ScInN2 (Imma)

This crystal was built from ScInN2 (R-3m; itself made from ScN by substitution) by rearranging the Sc and In atoms into a pattern of space group Imma.

Structure relaxed by PBEsol in a DFT program. Also run on that structure: the hybrid PBE0+D3(BJ). Relaxed separately: the machine-learned potential SevenNet-l3i5+D3(BJ).

Computing times, on virtual CPUs of a shared Intel Xeon (Granite Rapids) server
Method | k-points | One run
PBEsol | 5×5×5 | 86 s on 1 CPU
r2SCAN | 5×5×5 | 79 s on 1 CPU
PBE0+D3(BJ) | 3×3×3 | 4.3 min on 2 CPUs
SevenNet-l3i5+D3(BJ) | n/a | 1.1 s on 1 CPU
One run is the wall time to compute the 16-atom cell from scratch, at fixed geometry with those k-points, plus any analysis of its bands, orbitals and charges, which differs between methods.

Band gap (eV): PBEsol gives 0.72, PBE0+D3(BJ) gives 2.53
Formation energy (eV/atom): PBEsol gives −0.895, SevenNet-l3i5+D3(BJ) gives −0.956
Volume per atom (Å³): PBEsol gives 11.88, SevenNet-l3i5+D3(BJ) gives 12.02
Bulk modulus (GPa): PBEsol gives 195, SevenNet-l3i5+D3(BJ) gives 187
Harmonic-mean electron mass (m_e): PBEsol gives 0.146
Shear modulus (GPa): PBEsol gives 116, SevenNet-l3i5+D3(BJ) gives 95

In PBEsol the gap is indirect; the valence edge is mainly N p; the conduction edge is mainly In s and N s.

At 0 K, PBEsol finds no imaginary vibration at the zone centre. In PBEsol another ordering, of space group R-3m, lies 18 meV/atom lower.

{"space_group": "Imma (No. 74)", "abc_angstrom": [6.487, 9.102, 6.438], "angles": [90, 90, 90], "sites": [["N", "8g", 0.25, 0.0045, 0.25], ["N", "4e", 0, 0.25, 0.0023], ["N", "4e", 0, 0.25, 0.485], ["Sc", "4c", 0.25, 0.25, 0.25], ["Sc", "4b", 0, 0, 0.5], ["In", "4a", 0, 0, 0], ["In", "4d", 0.25, 0.25, 0.75]]}

Sc has 6 N at 2.22 to 2.29 Å; In has 6 N at 2.28 to 2.35 Å.